Relaxed structures from a DFT study of Si on O's site in Y3Al5O12 (Ia-3d)

They can include metastable forms and reference structures, such as a clean host or a free molecule. Learned potentials proposed many of the starting structures, and made any amorphous part.

A periodic cell (Al20O47SiY12, charge +5, net moment 1 μB), relaxed in DD-RSH-CAM:
80
Lattice="6.0052 6.0052 -6.0052 6.0052 6.0052 6.0052 6.0052 -6.0052 -6.0052" pbc="T T T"
Al 11.938 0.044 -11.779
O 11.576 0.602 -10.127
Al 10.474 -0.104 -8.977
Al 9.261 2.674 -9.028
O 13.215 2.411 -8.634
O 9.285 1.068 -8.373
Al 12.036 2.988 -7.483
O 8.484 3.647 -7.397
O 7.782 -0.4 -6.568
O 6.542 -4.284 -6.363
O 11.385 1.787 -6.36
O 12.637 4.194 -6.33
Al 11.93 -0.024 -6.091
Al 6.024 -0.071 -5.97
Y 14.974 4.549 -6.031
Al 9.021 4.585 -5.973
Al 12.034 6.043 -5.96
Al 9.011 -1.486 -5.938
Y 8.951 1.472 -5.94
O 6.62 1.781 -5.63
O 10.2 -0.319 -5.352
O 7.744 5.656 -5.439
O 13.822 6.379 -5.334
O 8.396 -2.622 -4.757
O 9.523 3.37 -4.833
Y 6.059 -2.967 -4.503
Al 6.022 3.006 -4.485
Y 11.771 3.114 -4.524
O 6.345 -0.598 -4.165
O 11.617 5.387 -4.211
O 12.328 0.732 -4.058
O 8.626 1.205 -3.596
O 15.37 4.694 -3.631
O 9.355 7.232 -3.564
O 4.8 2.401 -3.331
O 7.205 3.605 -3.344
Al 8.936 -2.969 -3.002
Al 7.501 0.005 -2.976
Y 10.438 0.062 -2.979
Al 8.951 3.001 -2.983
Y 7.479 6.004 -2.961
Al 10.471 5.989 -3.03
Y 4.607 0.034 -2.905
Y 13.466 5.765 -2.944
Al 3.118 3.083 -2.825
O 13.213 3.523 -2.68
O 4.785 -2.451 -2.643
O 10.733 2.419 -2.626
O 8.636 -1.188 -2.373
O 9.35 4.791 -2.414
O 2.595 1.328 -2.343
O 5.599 5.36 -1.785
O 11.652 6.561 -1.84
O 6.396 0.597 -1.742
Al 11.989 2.942 -1.505
Y 6.052 2.996 -1.456
Y 11.674 8.708 -1.401
O 8.404 2.617 -1.192
O 9.493 8.658 -1.17
O 3.626 3.393 -1.122
O 4.228 -0.307 -0.572
O 10.243 0.33 -0.587
O 7.75 6.308 -0.61
O 11.446 4.177 -0.371
Y 9.065 4.476 -0.117
Al 9.016 7.382 -0.132
Al 9.007 1.492 0.011
Y 3.013 1.526 0.095
O 11.432 10.208 0.311
O 5.445 1.803 0.444
O 6.54 4.283 0.395
O 10.267 6.347 0.474
O 9.592 2.65 1.226
O 8.358 8.148 1.332
Al 5.93 3.092 1.501
O 8.489 5.371 2.225
Si 7.861 6.91 2.297
O 7.283 2.881 2.693
O 4.773 3.628 2.718
Al 7.519 4.497 3.406

A periodic cell (Al20O47SiY12, charge +4), relaxed in DD-RSH-CAM:
80
Lattice="6.0052 6.0052 -6.0052 6.0052 6.0052 6.0052 6.0052 -6.0052 -6.0052" pbc="T T T"
O 11.619 0.627 -10.227
Al 10.479 0.1 -9.036
Al 9.27 -2.709 -8.945
O 13.233 2.408 -8.651
O 9.372 1.313 -8.385
Al 12.055 3.008 -7.506
O 8.377 3.742 -7.332
O 7.827 -0.348 -6.662
O 6.556 -4.26 -6.369
O 11.428 1.823 -6.317
O 12.632 4.23 -6.348
Al 11.946 -0.014 -6.206
Y 14.972 4.563 -6.054
Al 9.017 -1.458 -5.984
Al 6.04 -0.018 -6.041
Y 8.959 1.509 -5.993
Al 17.942 6.011 -5.958
Al 9.008 4.6 -5.924
O 6.634 1.828 -5.659
O 10.248 -0.291 -5.399
O 7.767 5.695 -5.416
O 13.777 6.421 -5.415
O 8.412 -2.597 -4.796
O 9.492 3.38 -4.813
Y 11.648 3.279 -4.585
Y 6.05 -2.99 -4.525
Al 6.028 3.02 -4.496
O 6.405 -0.574 -4.247
O 11.642 5.451 -4.167
O 8.642 1.223 -3.604
O 15.278 4.916 -3.597
O 9.357 7.236 -3.588
Si 13.486 1.525 -3.478
O 7.207 3.612 -3.35
O 4.805 2.454 -3.322
O 13.213 8.52 -3.332
Al 3.131 -3.022 -3.116
Y 4.588 -0.017 -3.094
Y 13.469 6.286 -3.073
Al 8.968 -2.976 -3.009
Al 7.519 0.014 -3.014
Y 10.49 -0.005 -2.99
Al 8.935 3.002 -2.965
Y 7.485 6.013 -3.039
Al 10.477 6.036 -2.965
O 10.732 2.442 -2.66
O 13.284 3.075 -2.715
O 4.847 -2.396 -2.644
O 8.646 -1.185 -2.394
O 9.351 4.812 -2.416
O 2.499 0.853 -2.346
O 5.578 5.423 -1.86
O 6.364 0.602 -1.815
O 11.635 6.648 -1.796
Al 11.933 2.913 -1.477
Y 6.068 2.982 -1.471
Y 11.81 8.961 -1.453
O 8.376 2.659 -1.199
O 3.587 3.387 -1.194
O 9.53 8.666 -1.155
O 10.17 0.356 -0.616
O 7.75 6.375 -0.559
O 4.234 -0.326 -0.525
O 11.477 4.218 -0.427
Al 6.015 0.073 -0.029
Al 8.998 1.516 -0.026
Y 9.01 4.498 -0.009
Al 9.037 7.434 -0.04
Y 3.041 1.544 0.115
O 5.432 1.835 0.386
O 6.536 4.303 0.383
O 11.336 10.216 0.424
O 10.259 6.342 0.552
O 9.655 2.61 1.162
O 8.5 8.337 1.431
Al 5.976 3.074 1.519
O 8.742 4.706 2.316
O 4.738 3.607 2.645
Al 7.82 5.161 3.699
O 6.218 5.3 4.251

A periodic cell (Al20O47SiY12, charge +3, net moment 1 μB), relaxed in DD-RSH-CAM:
80
Lattice="6.0052 6.0052 -6.0052 6.0052 6.0052 6.0052 6.0052 -6.0052 -6.0052" pbc="T T T"
O 11.637 0.621 -10.242
Al 10.492 0.058 -9.06
Al 9.074 -2.746 -8.939
O 13.247 2.418 -8.644
O 9.367 1.245 -8.387
Al 12.061 2.989 -7.486
O 8.361 3.698 -7.274
O 7.825 -0.321 -6.598
O 6.599 -4.223 -6.396
O 12.611 4.25 -6.363
O 11.485 1.797 -6.282
Al 11.97 -0.038 -6.198
Y 14.988 4.564 -6.053
Al 9.016 -1.456 -5.981
Al 6.027 -0.019 -6.021
Y 8.986 1.515 -5.975
Al 9.04 4.591 -5.9
O 6.596 1.814 -5.643
O 10.265 -0.311 -5.401
O 7.783 5.693 -5.429
O 13.782 6.402 -5.428
O 8.414 -2.586 -4.784
O 9.557 3.383 -4.799
O 14.33 2.341 -4.667
Y 6.035 -2.996 -4.523
Al 5.971 3.014 -4.498
Y 11.775 3.283 -4.494
O 6.384 -0.576 -4.225
O 11.6 5.502 -4.226
O 15.339 4.87 -3.655
O 8.656 1.221 -3.609
O 9.352 7.245 -3.597
O 4.706 2.448 -3.35
O 7.185 3.589 -3.368
O 13.222 8.469 -3.332
Al 3.129 -3.097 -3.123
Y 4.571 0.013 -3.089
Al 8.978 -2.964 -3.011
Al 7.521 0.02 -3.016
Y 10.515 0.018 -2.982
Al 8.959 3.006 -2.97
Y 7.492 6.006 -3.033
Al 10.473 6.042 -2.984
Y 13.471 6.108 -3.022
O 13.248 3.626 -2.667
O 4.842 -2.479 -2.626
O 10.745 2.46 -2.623
O 8.66 -1.173 -2.399
O 9.353 4.808 -2.437
O 5.584 5.407 -1.863
O 6.362 0.62 -1.826
O 11.621 6.617 -1.788
Y 6.026 2.989 -1.496
Al 12.022 2.996 -1.52
Y 11.848 8.94 -1.471
O 8.371 2.655 -1.211
O 3.553 3.377 -1.198
O 9.552 8.67 -1.169
O 7.776 6.348 -0.677
O 4.191 -0.304 -0.615
O 10.187 0.355 -0.625
O 11.453 4.221 -0.38
Al 9.017 7.432 -0.087
Al 11.956 0.019 0.02
Al 6.013 0.074 -0.037
Al 8.993 1.502 -0.046
Y 9.014 4.483 0.001
Y 3.02 1.553 0.111
O 5.416 1.836 0.363
O 6.561 4.264 0.356
O 11.35 10.22 0.393
O 10.225 6.358 0.564
O 9.651 2.577 1.154
Al 6.002 3.044 1.514
Si 7.421 7.139 2.171
O 8.8 4.637 2.381
O 4.759 3.595 2.634
O 8.417 6.896 3.526
Al 7.874 5.141 3.748
O 6.254 5.3 4.24

A periodic cell (Al20O47SiY12, charge +2), relaxed in DD-RSH-CAM:
80
Lattice="6.0052 6.0052 -6.0052 6.0052 6.0052 6.0052 6.0052 -6.0052 -6.0052" pbc="T T T"
Al 11.994 -0.01 -11.989
O 11.669 0.623 -10.293
Al 10.512 0.027 -9.121
O 9.416 1.216 -8.437
O 13.066 2.281 -8.398
Al 11.933 3.336 -7.537
O 8.437 3.334 -7.212
Al 12.407 0.844 -6.91
O 7.86 -0.37 -6.519
O 6.613 -4.233 -6.378
O 11.284 2.139 -6.442
O 12.634 4.357 -6.333
Al 6.051 -0.015 -5.955
Y 9.004 1.504 -5.972
Al 9.027 4.478 -6.031
Al 8.981 -1.56 -5.89
Y 14.976 4.507 -5.928
O 6.621 1.785 -5.601
O 7.813 5.604 -5.45
O 13.779 6.416 -5.352
O 10.22 -0.478 -5.138
O 14.356 2.578 -4.809
O 9.564 3.369 -4.766
O 8.367 -2.72 -4.708
Y 6.001 -3.05 -4.498
Al 5.983 2.97 -4.468
Y 11.904 3.23 -4.483
O 6.378 -0.605 -4.201
O 11.642 5.453 -4.176
O 15.366 4.785 -3.597
O 8.639 1.189 -3.545
O 9.354 7.175 -3.545
O 4.752 2.417 -3.329
O 7.208 3.535 -3.335
O 13.213 8.351 -3.291
Y 7.603 5.792 -3.243
Y 4.454 0.028 -3.042
Al 7.469 0.003 -2.988
Al 9.01 2.937 -2.978
Al 14.965 2.99 -2.992
Al 10.519 5.999 -2.93
Y 13.536 6.02 -2.94
Al 9.019 8.953 -2.932
Y 10.395 -0.037 -2.751
O 4.767 -2.269 -2.727
O 10.855 2.309 -2.662
O 13.204 3.624 -2.646
O 8.555 -1.258 -2.369
O 2.546 1.188 -2.418
O 9.453 4.689 -2.439
O 5.747 5.557 -1.965
O 6.339 0.639 -1.793
O 11.657 6.569 -1.724
Y 5.985 2.968 -1.478
Al 12.034 2.966 -1.506
Y 12.014 9.006 -1.43
O 8.417 2.64 -1.182
O 3.582 3.374 -1.153
O 9.657 8.71 -1.162
O 8.116 6.408 -0.873
O 4.221 -0.389 -0.594
O 10.173 0.352 -0.532
O 11.439 4.178 -0.354
Y 9.138 4.498 -0.056
Al 6.005 0.064 0.015
Y 2.982 1.473 -0.016
Al 8.977 1.515 0.049
Al 9.136 7.53 0.005
O 5.358 1.759 0.376
O 11.415 10.211 0.442
O 6.519 4.081 0.509
O 10.27 6.367 0.647
Si 5.939 5.6 0.939
O 9.605 2.652 1.22
Al 5.953 2.822 1.614
O 8.598 4.779 2.403
O 4.772 3.51 2.701
Al 8.996 3.004 2.993
Al 7.44 5.893 3.09
O 6.327 5.367 4.324

A periodic cell (Al20O47SiY12, charge +1, net moment 1 μB), relaxed in DD-RSH-CAM:
80
Lattice="6.0052 6.0052 -6.0052 6.0052 6.0052 6.0052 6.0052 -6.0052 -6.0052" pbc="T T T"
Al 11.992 0 -11.985
O 11.63 0.595 -10.247
Al 10.469 -0.022 -9.09
Al 9.052 2.969 -9.014
O 13.252 2.438 -8.664
O 9.345 1.181 -8.481
Al 12.038 3.037 -7.546
O 8.416 3.369 -7.212
O 7.804 -0.354 -6.619
O 11.254 1.882 -6.506
O 6.583 -4.238 -6.402
O 12.665 4.224 -6.372
Al 11.883 0.048 -6.217
Al 9.003 -1.477 -5.993
Al 6.021 -0.027 -6.02
Y 8.965 1.511 -6.013
Al 8.976 4.513 -6.006
Y 15.024 4.531 -6.017
O 6.582 1.792 -5.637
O 10.22 -0.326 -5.425
O 7.805 5.671 -5.42
O 13.809 6.377 -5.418
O 8.432 -2.62 -4.797
O 9.476 3.386 -4.77
Y 11.646 3.331 -4.573
Y 6.025 -3.003 -4.542
Al 5.983 2.995 -4.502
Si 13.03 1.077 -4.342
O 6.415 -0.587 -4.232
O 11.633 5.523 -4.197
O 15.339 4.732 -3.655
O 8.658 1.212 -3.591
O 9.375 7.247 -3.566
O 4.754 2.412 -3.384
O 7.181 3.588 -3.353
O 13.218 8.436 -3.372
Al 9.011 -2.966 -3.015
Y 4.578 -0.031 -3.026
Al 7.536 0.004 -3.013
Y 10.535 0.035 -2.988
Al 8.947 2.996 -2.964
Y 7.504 6.005 -3.045
Al 10.492 6.049 -2.962
Y 13.503 6.011 -3.001
Al 3.013 2.983 -2.891
O 4.851 -2.407 -2.694
O 13.214 3.572 -2.702
O 10.733 2.439 -2.634
O 8.69 -1.179 -2.414
O 9.373 4.798 -2.437
O 2.838 1.155 -2.152
O 5.595 5.409 -1.875
O 6.389 0.593 -1.805
O 11.644 6.613 -1.776
Y 5.988 3.011 -1.509
Al 12.018 2.97 -1.546
Y 12.008 9.002 -1.496
O 8.378 2.649 -1.198
O 3.61 3.416 -1.191
O 9.613 8.685 -1.182
O 7.83 6.364 -0.755
O 10.196 0.357 -0.607
O 4.275 -0.441 -0.509
O 11.457 4.197 -0.396
Al 9.081 7.424 -0.132
Al 6.041 0.053 -0.024
Al 9.002 1.51 -0.01
Y 8.975 4.487 0.014
Y 3.089 1.515 0.067
O 6.57 4.258 0.329
O 5.432 1.821 0.353
O 11.388 10.218 0.399
O 10.232 6.312 0.558
O 9.604 2.642 1.185
O 8.279 8.247 1.261
Al 6.02 3.044 1.496
O 8.752 4.727 2.54
O 4.802 3.621 2.633
Al 7.727 5.844 3.417
O 6.344 5.316 4.309

A periodic cell (Al20O47SiY12), relaxed in DD-RSH-CAM:
80
Lattice="6.0052 6.0052 -6.0052 6.0052 6.0052 6.0052 6.0052 -6.0052 -6.0052" pbc="T T T"
Al 11.995 -0.006 -11.985
O 11.632 0.595 -10.247
Al 10.479 -0.031 -9.084
Al 9.056 2.961 -9.005
O 13.254 2.459 -8.671
O 9.355 1.174 -8.482
Al 12.042 3.044 -7.543
O 8.424 3.344 -7.205
O 7.809 -0.343 -6.611
O 11.262 1.893 -6.509
O 6.588 -4.235 -6.399
O 12.663 4.238 -6.374
Al 11.946 0.017 -6.194
Al 9.007 -1.48 -6.003
Al 6.015 -0.022 -6.014
Y 9.002 1.504 -6.005
Al 8.98 4.503 -6.012
Y 15.025 4.535 -6.03
O 6.573 1.788 -5.635
O 10.231 -0.345 -5.439
O 7.81 5.664 -5.426
O 13.813 6.384 -5.426
O 8.432 -2.619 -4.805
O 9.482 3.385 -4.772
O 14.243 2.28 -4.734
Y 6.026 -2.997 -4.542
Al 5.974 2.988 -4.503
Y 11.663 3.323 -4.547
Si 12.929 1.059 -4.314
O 6.42 -0.581 -4.227
O 11.641 5.545 -4.193
O 15.343 4.735 -3.66
O 8.67 1.217 -3.595
O 9.377 7.256 -3.577
O 4.743 2.403 -3.394
O 7.176 3.579 -3.361
O 13.221 8.424 -3.37
Y 7.511 6.003 -3.053
Al 9.019 -2.956 -3.015
Y 4.572 -0.033 -3.026
Al 7.555 0.002 -3.012
Y 10.61 0.111 -3.004
Al 8.947 3.011 -2.959
Y 13.504 6.002 -2.991
Al 10.488 6.056 -2.962
Al 2.985 2.974 -2.916
O 4.856 -2.409 -2.696
O 13.216 3.633 -2.665
O 10.683 2.5 -2.575
O 9.369 4.805 -2.46
O 8.704 -1.178 -2.411
O 2.831 1.151 -2.166
O 5.601 5.399 -1.869
O 6.393 0.592 -1.81
O 11.639 6.611 -1.77
Y 5.985 2.994 -1.519
Al 12.016 2.977 -1.544
Y 12.002 8.999 -1.495
O 8.362 2.652 -1.196
O 3.6 3.406 -1.203
O 9.602 8.676 -1.166
O 7.87 6.353 -0.865
O 10.208 0.367 -0.603
O 4.271 -0.443 -0.52
O 11.467 4.205 -0.379
Al 9.027 7.424 -0.102
Al 6.041 0.046 -0.023
Al 9.007 1.518 -0.017
Y 8.935 4.501 0.037
Y 3.082 1.51 0.057
O 5.419 1.804 0.345
O 6.584 4.19 0.294
O 11.382 10.216 0.406
O 10.21 6.317 0.572
O 9.603 2.644 1.187
Al 6.02 3.021 1.492
O 4.811 3.6 2.631
O 8.76 4.713 2.57
Al 7.702 5.852 3.388
O 6.361 5.287 4.334

A periodic cell (Al20O47SiY12, charge -1, net moment 1 μB), relaxed in DD-RSH-CAM:
80
Lattice="6.0052 6.0052 -6.0052 6.0052 6.0052 6.0052 6.0052 -6.0052 -6.0052" pbc="T T T"
O 11.641 0.613 -10.239
Al 10.484 0.007 -9.072
Al 9.051 2.958 -8.985
O 13.246 2.451 -8.682
O 9.348 1.194 -8.462
Al 12.038 3.024 -7.546
O 8.426 3.333 -7.183
O 7.767 -0.35 -6.628
O 11.26 1.845 -6.542
O 6.594 -4.239 -6.395
O 12.628 4.22 -6.378
Al 11.857 0.002 -6.239
Al 8.958 -1.507 -6.048
Y 8.986 1.489 -5.986
Al 8.998 4.488 -5.993
Y 15.019 4.489 -5.993
Al 5.992 5.99 -5.961
O 6.564 1.779 -5.634
O 10.167 -0.375 -5.521
O 7.819 5.647 -5.409
O 13.804 6.377 -5.426
O 8.413 -2.631 -4.819
O 14.549 2.651 -4.792
O 9.536 3.36 -4.773
Y 6.019 -2.999 -4.539
Al 5.982 2.977 -4.491
Y 11.764 3.248 -4.526
Si 12.764 0.827 -4.326
O 6.406 -0.584 -4.226
O 11.643 5.516 -4.196
O 8.657 1.205 -3.587
O 15.353 4.803 -3.608
O 9.38 7.241 -3.601
O 7.201 3.566 -3.368
O 13.201 8.424 -3.361
O 4.795 2.382 -3.35
Al 9.012 -2.981 -3.006
Y 4.553 -0.022 -3.022
Al 7.538 -0.012 -3.009
Al 2.997 2.993 -2.995
Al 8.975 3.009 -2.957
Y 7.529 5.993 -3.048
Al 10.486 6.04 -2.972
Y 13.499 6.005 -2.992
Y 10.56 0.064 -2.927
O 4.855 -2.417 -2.692
O 13.204 3.623 -2.663
O 10.704 2.475 -2.566
O 9.378 4.786 -2.478
O 8.666 -1.204 -2.406
O 2.809 1.138 -2.187
O 5.611 5.378 -1.898
O 6.389 0.577 -1.8
O 11.627 6.602 -1.776
Y 6.004 2.96 -1.52
Al 12.014 2.98 -1.527
Y 11.972 8.984 -1.486
O 8.374 2.652 -1.191
O 3.577 3.38 -1.23
O 9.612 8.653 -1.211
O 7.907 6.375 -0.905
O 10.218 0.37 -0.578
O 4.26 -0.438 -0.529
O 11.457 4.2 -0.367
Al 6.028 0.02 -0.011
Y 3.068 1.503 0.035
Al 9.004 1.516 -0.006
Al 11.99 5.98 -0.011
Al 8.986 7.476 -0.028
Y 8.872 4.541 0.082
O 6.57 4.154 0.273
O 5.408 1.789 0.351
O 11.381 10.209 0.435
O 10.196 6.324 0.592
O 9.585 2.643 1.202
Al 6 3.017 1.493
O 4.793 3.6 2.627
O 8.759 4.694 2.594
Al 7.685 5.835 3.391
O 6.369 5.268 4.384

A periodic cell (Al20O47SiY12, charge -2), relaxed in HSE06:
80
Lattice="6.0052 6.0052 -6.0052 6.0052 6.0052 6.0052 6.0052 -6.0052 -6.0052" pbc="T T T"
Al 12.002 0.005 -11.983
O 11.648 0.641 -10.226
Al 10.5 0.054 -9.033
Al 9.036 2.96 -8.969
Al 15.004 2.997 -8.982
O 13.226 2.417 -8.648
O 9.333 1.218 -8.418
Al 12.013 2.984 -7.51
O 8.365 3.341 -7.197
O 7.718 -0.36 -6.654
O 11.139 1.835 -6.527
O 6.614 -4.231 -6.397
O 12.64 4.197 -6.368
Al 11.67 -0.086 -6.142
Al 8.863 -1.537 -6.038
Y 8.914 1.497 -5.989
Al 8.983 4.484 -6.01
Y 15.049 4.519 -6.018
O 6.561 1.787 -5.626
O 10.044 -0.411 -5.433
O 7.808 5.651 -5.42
O 13.813 6.398 -5.422
O 8.347 -2.662 -4.804
O 9.512 3.323 -4.813
Y 6 -3.004 -4.521
Al 5.959 2.988 -4.482
Y 11.739 3.239 -4.518
O 6.424 -0.617 -4.223
O 11.666 5.53 -4.207
O 8.644 1.211 -3.591
O 9.385 7.25 -3.643
O 15.374 4.855 -3.545
O 7.199 3.587 -3.373
O 13.188 8.396 -3.362
O 4.844 2.367 -3.277
Y 4.558 -0.015 -3.007
Al 7.551 -0.029 -3.005
Y 10.612 0.046 -3.028
Al 3.031 3.027 -2.99
Al 8.984 2.994 -2.98
Y 7.554 5.961 -3.041
Al 10.484 6.049 -2.976
Y 13.504 6.003 -3.002
O 4.843 -2.404 -2.666
O 13.204 3.631 -2.67
O 10.738 2.396 -2.603
O 9.447 4.717 -2.632
O 8.684 -1.215 -2.407
O 2.802 1.147 -2.185
O 5.617 5.39 -1.85
O 6.412 0.567 -1.785
O 11.613 6.623 -1.768
Y 6.053 2.934 -1.511
Al 12.007 2.98 -1.533
Y 11.946 8.99 -1.487
O 8.379 2.688 -1.188
O 3.569 3.387 -1.206
O 9.63 8.666 -1.214
O 8.243 6.322 -1.079
O 10.236 0.404 -0.593
O 4.26 -0.453 -0.548
O 11.426 4.194 -0.373
Al 6.034 0.003 -0.006
Y 3.053 1.496 0.031
Al 9.02 1.542 -0.008
Al 11.953 5.977 -0.003
Al 8.959 7.488 0.051
Y 8.803 4.621 0.2
O 5.381 1.76 0.337
O 6.519 4.115 0.284
O 11.403 10.239 0.425
O 10.241 6.338 0.692
O 9.598 2.639 1.234
O 8.829 8.809 1.226
Al 5.972 2.968 1.497
Si 6.886 6.867 1.487
O 4.776 3.596 2.614
O 8.746 4.692 2.588
Al 7.649 5.892 3.296
O 6.357 5.298 4.333

A periodic cell (Al20O47SiY12, charge -2), relaxed in DD-RSH-CAM:
80
Lattice="6.0052 6.0052 -6.0052 6.0052 6.0052 6.0052 6.0052 -6.0052 -6.0052" pbc="T T T"
Al 12.006 0.003 -11.978
O 11.652 0.631 -10.224
Al 10.503 0.055 -9.035
Al 9.039 2.96 -8.973
Al 15.006 3.001 -8.982
O 13.228 2.434 -8.643
O 9.334 1.218 -8.443
Al 12.01 2.99 -7.51
O 8.383 3.34 -7.195
O 7.713 -0.356 -6.648
O 11.138 1.845 -6.535
O 6.598 -4.234 -6.4
O 12.626 4.197 -6.361
Al 11.654 -0.086 -6.147
Al 8.853 -1.538 -6.047
Y 8.915 1.493 -5.992
Al 8.983 4.482 -6.006
Y 15.051 4.522 -6.015
O 6.548 1.793 -5.627
O 10.03 -0.413 -5.464
O 7.811 5.648 -5.428
O 13.812 6.397 -5.434
O 8.356 -2.661 -4.81
O 9.502 3.32 -4.813
Y 6.006 -3.002 -4.525
Al 5.965 2.991 -4.48
Y 11.731 3.239 -4.517
O 6.427 -0.6 -4.218
O 11.664 5.535 -4.201
O 8.648 1.207 -3.575
O 9.385 7.251 -3.63
O 15.375 4.859 -3.537
O 7.201 3.574 -3.369
O 13.18 8.411 -3.362
O 4.85 2.381 -3.275
Y 4.555 -0.021 -3.012
Al 7.551 -0.028 -3.003
Y 10.603 0.048 -3.007
Al 3.038 3.037 -2.997
Al 8.984 2.996 -2.978
Y 7.561 5.965 -3.039
Al 10.481 6.049 -2.978
Y 13.501 6.008 -2.994
O 4.846 -2.417 -2.67
O 13.202 3.624 -2.677
O 9.441 4.722 -2.653
O 10.735 2.415 -2.596
O 8.685 -1.211 -2.419
O 2.801 1.128 -2.19
O 6.407 0.549 -1.786
O 5.617 5.411 -1.847
O 11.608 6.613 -1.769
Y 6.062 2.918 -1.51
Al 12.014 2.98 -1.535
Y 11.947 8.997 -1.487
O 8.389 2.686 -1.187
O 3.542 3.382 -1.213
O 9.623 8.673 -1.211
O 8.269 6.323 -1.072
O 10.234 0.403 -0.579
O 4.261 -0.459 -0.525
O 11.463 4.192 -0.373
Al 6.031 0.002 -0.002
Y 3.054 1.491 0.027
Al 9.018 1.542 -0.006
Al 11.956 5.975 -0.003
Al 8.982 7.489 0.048
Y 8.784 4.624 0.215
O 5.388 1.756 0.342
O 6.503 4.103 0.278
O 11.416 10.238 0.43
O 10.244 6.332 0.683
O 9.583 2.644 1.228
O 8.857 8.8 1.224
Al 5.966 2.969 1.497
Si 6.88 6.863 1.48
O 4.775 3.583 2.616
O 8.746 4.689 2.602
Al 7.647 5.886 3.293
O 6.359 5.312 4.339

A periodic cell (Al20O47SiY12, charge +3, atomic moments summing to 0.6 μB), relaxed in r2SCAN:
80
Lattice="6.0052 6.0052 -6.0052 6.0052 6.0052 6.0052 6.0052 -6.0052 -6.0052" pbc="T T T"
O 11.632 0.633 -10.243
Al 10.49 0.051 -9.057
Al 9.063 -2.77 -8.954
O 13.245 2.4 -8.638
O 9.378 1.245 -8.362
Al 12.06 2.992 -7.483
O 8.361 3.68 -7.282
O 7.823 -0.331 -6.618
O 6.616 -4.229 -6.398
O 12.62 4.26 -6.37
O 11.474 1.795 -6.276
Al 9.021 -1.459 -5.984
Al 6.029 -0.017 -6.021
Y 8.991 1.521 -5.985
Y 14.986 4.556 -6.045
Al 9.046 4.585 -5.903
O 6.618 1.807 -5.64
O 10.274 -0.32 -5.384
O 7.774 5.68 -5.425
O 13.775 6.409 -5.405
O 8.399 -2.582 -4.782
O 9.565 3.384 -4.788
O 14.312 2.367 -4.681
Y 6.033 -2.997 -4.518
Al 5.975 3.009 -4.499
Y 11.791 3.274 -4.491
O 6.391 -0.594 -4.233
O 11.594 5.498 -4.234
O 15.344 4.859 -3.671
O 8.649 1.224 -3.624
O 9.352 7.248 -3.609
O 4.701 2.429 -3.363
O 7.189 3.604 -3.372
O 13.233 8.462 -3.331
Al 3.123 -3.095 -3.11
Y 4.57 0.018 -3.088
Al 8.98 -2.968 -3.013
Al 7.52 0.018 -3.016
Y 10.52 0.017 -2.997
Al 8.958 3.002 -2.975
Y 7.486 6.004 -3.036
Al 10.471 6.044 -2.984
Y 13.476 6.098 -3.018
O 13.245 3.642 -2.658
O 4.83 -2.449 -2.613
O 10.743 2.438 -2.619
O 8.653 -1.182 -2.393
O 9.359 4.801 -2.42
O 5.579 5.385 -1.853
O 6.368 0.635 -1.821
O 11.618 6.624 -1.781
Y 6.016 2.999 -1.496
Al 12.018 2.994 -1.516
Y 11.855 8.939 -1.471
O 8.361 2.649 -1.214
O 3.568 3.377 -1.21
O 9.564 8.669 -1.184
O 7.773 6.356 -0.672
O 4.197 -0.31 -0.632
O 10.188 0.36 -0.631
O 11.433 4.225 -0.385
Al 5.973 5.966 -0.176
Al 9.022 7.443 -0.084
Al 11.952 0.019 0.019
Al 6.009 0.077 -0.035
Al 8.991 1.502 -0.039
Y 9.025 4.487 -0.004
Y 3.008 1.555 0.094
O 5.4 1.835 0.364
O 6.583 4.27 0.371
O 11.345 10.224 0.394
O 10.238 6.374 0.578
O 9.668 2.574 1.166
Al 6.006 3.04 1.514
Si 7.395 7.13 2.164
O 8.788 4.652 2.355
O 4.758 3.606 2.627
O 8.415 6.926 3.546
Al 7.879 5.154 3.743
O 6.252 5.302 4.243
